Computed properties of InSiTe2S (C2)

This crystal was built from InSiTe3 (P-31m) by replacing 33.3% of the Te by S in an ordered pattern.

r2SCAN+D3(BJ): meta-GGA DFT (our DFT code), gave the structure
HSE06+D3(BJ): hybrid DFT (our DFT code), relaxed for itself
rVV10: plane-wave DFT (our DFT code), relaxed for itself

Computing times, on virtual CPUs of a shared Intel Xeon server
Method | k-points | One run
r2SCAN+D3(BJ) (our DFT code) | 4×4×4 | 2.8 min on 1 CPU
rVV10 (our DFT code) | 4×4×4 | 1.9 min on 1 CPU
r2SCAN (VASP) | 4×4×4 | not given
DD-RSH-CAM (VASP) | 3×3×2 | not given
HSE06+D3(BJ) (our DFT code) | 3×3×3 | 3.1 min on 2 CPUs
One run is the wall time to compute the 10-atom cell from scratch, at fixed geometry with those k-points, plus any analysis of its bands, orbitals and charges, which differs between methods. One run of DD-RSH-CAM (VASP) leaves out the run for its permittivity. Semilocal runs correct the energies, forces and stresses of HSE06+D3(BJ) (our DFT code) for a coarse k-mesh, and a single run's time leaves them out.

Spin-orbit coupling is left out of the properties listed below, though the crystal holds Te. The formation energy's elemental references include the S8 molecule. HSE06+D3(BJ) (our DFT code): In tests on layered crystals, this functional made a layer's own lattice about 1% too small, and put the layers about 3% too close. The HSE06+D3(BJ) k-mesh is coarse, which can put its gap about 0.05 eV off.

Band gap (eV): r2SCAN+D3(BJ) gives 0.85, HSE06+D3(BJ) gives 0.96, rVV10 gives 0.25
Formation energy (eV/atom): r2SCAN+D3(BJ) gives −0.456, HSE06+D3(BJ) gives −0.436, rVV10 gives −0.338
Volume per atom (Å³): r2SCAN+D3(BJ) gives 28.33, HSE06+D3(BJ) gives 26.43, rVV10 gives 29.17
Bulk modulus (GPa): HSE06+D3(BJ) gives 35, rVV10 gives 29

In r2SCAN+D3(BJ) the gap is indirect; the valence edge is mainly Te p; the conduction edge is mainly In s and Te p. The hybrid DD-RSH-CAM in the program VASP disagrees on the band gap, giving 1.31 eV.

At 0 K, r2SCAN+D3(BJ) finds no imaginary vibration at the zone centre. Its r2SCAN+D3(BJ) energy of mixing from InSiTe3 and InSiS3 in the P-31m structure is +15 meV/atom.

data_InSiTe2S
_symmetry_space_group_name_H-M 'C2'
_symmetry_Int_Tables_number 5
_cell_length_a 6.821
_cell_length_b 11.7
_cell_length_c 7.102
_cell_angle_alpha 90
_cell_angle_beta 91.56
_cell_angle_gamma 90
loop_
_atom_site_label
_atom_site_fract_x
_atom_site_fract_y
_atom_site_fract_z
Si1 0.0175 0.988 0.1612
In1 0 0.6768 0
In2 0 0.3366 0
Te1 0.1785 0.1703 0.2698
S1 0.1722 0.835 0.2286
Te2 0.1715 0.4999 0.272